Orthorhombic Y3Cu4Cd4 from first principles

The starting structure is that of Y3Cu4Sn4 (Immm), with Sn replaced by Cd.

PBEsol: plane-wave DFT (VASP), gave the structure
SevenNet-0: machine-learned potential, relaxed for itself

Computing times, on virtual CPUs of a shared server
Method | k-points | One run
PBEsol (VASP) | 7×7×7 | 2.5 min on 8 CPUs
SevenNet-0 | n/a | under 1 s on 1 CPU
One run is the wall time to compute the 11-atom cell from scratch, at fixed geometry with those k-points, plus any analysis of its bands, orbitals and charges, which differs between methods.

A machine-learned potential finds that this structure, once disturbed, distorts and gains at least 53 meV per atom. The density of states is a broadened average over interpolated bands, and can be 20% or more from the value at the Fermi level itself.

The crystal is orthorhombic (Immm). Its primitive cell in JSON:
{"lattice_angstrom": [[-4.548, 0.0, 0.0], [0.0, 6.6811, 0.0], [2.274, -3.3405, -7.2137]], "species": ["Cu", "Cu", "Cu", "Cu", "Y", "Y", "Y", "Cd", "Cd", "Cd", "Cd"], "fractional": [[0.3296, 0.144, 0.6591], [0.3296, 0.5152, 0.6591], [0.6704, 0.4848, 0.3409], [0.6704, 0.856, 0.3409], [0.0, 0.5, 0.0], [0.1387, 0.1387, 0.2774], [0.8613, 0.8613, 0.7226], [0.2138, 0.7138, 0.4275], [0.7862, 0.2862, 0.5725], [0.5, 0.8002, 0.0], [0.5, 0.1998, 0.0]]}

At 0 K, SevenNet-0 finds it unstable, with imaginary vibration at the zone centre (down to 33i cm⁻¹).

Property | Method and value
Formation energy (eV/atom) | PBEsol gives −0.147, SevenNet-0 gives −0.178
Volume per atom (Å³) | PBEsol gives 19.93, SevenNet-0 gives 20.79
Density of states within 0.4 eV of E_F (states/eV per atom) | PBEsol gives 0.78

It has no band gap in PBEsol.